Relaxed structures: LaC2

Biaxial strain was applied to LaC2 in the (001) plane. Positive strain is tensile. The atoms and the rest of the lattice relaxed, so that the only stress is the imposed one.

LaC2 (I4/mmm), -1% biaxial strain in the (001) plane, relaxed in PBEsol:
{"group": "I4/mmm", "cell": {"a": 3.853, "c": 6.537}, "sites": [["C", "4e", 0, 0, 0.401], ["La", "2a", 0, 0, 0]]}

LaC2 (I4/mmm), +1% biaxial strain in the (001) plane, relaxed in PBEsol:
{"group": "I4/mmm", "cell": {"a": 3.931, "c": 6.52}, "sites": [["C", "4e", 0, 0, 0.4008], ["La", "2a", 0, 0, 0]]}

LaC2 (I4/mmm), +2% biaxial strain in the (001) plane, relaxed in PBEsol:
{"group": "I4/mmm", "cell": {"a": 3.97, "c": 6.512}, "sites": [["C", "4e", 0, 0, 0.4007], ["La", "2a", 0, 0, 0]]}

LaC2 (I4/mmm), +2% biaxial strain in the (001) plane, other dimensions held, relaxed in PBEsol:
{"group": "I4/mmm", "cell": {"a": 3.97, "c": 6.529}, "sites": [["C", "4e", 0, 0, 0.4009], ["La", "2a", 0, 0, 0]]}
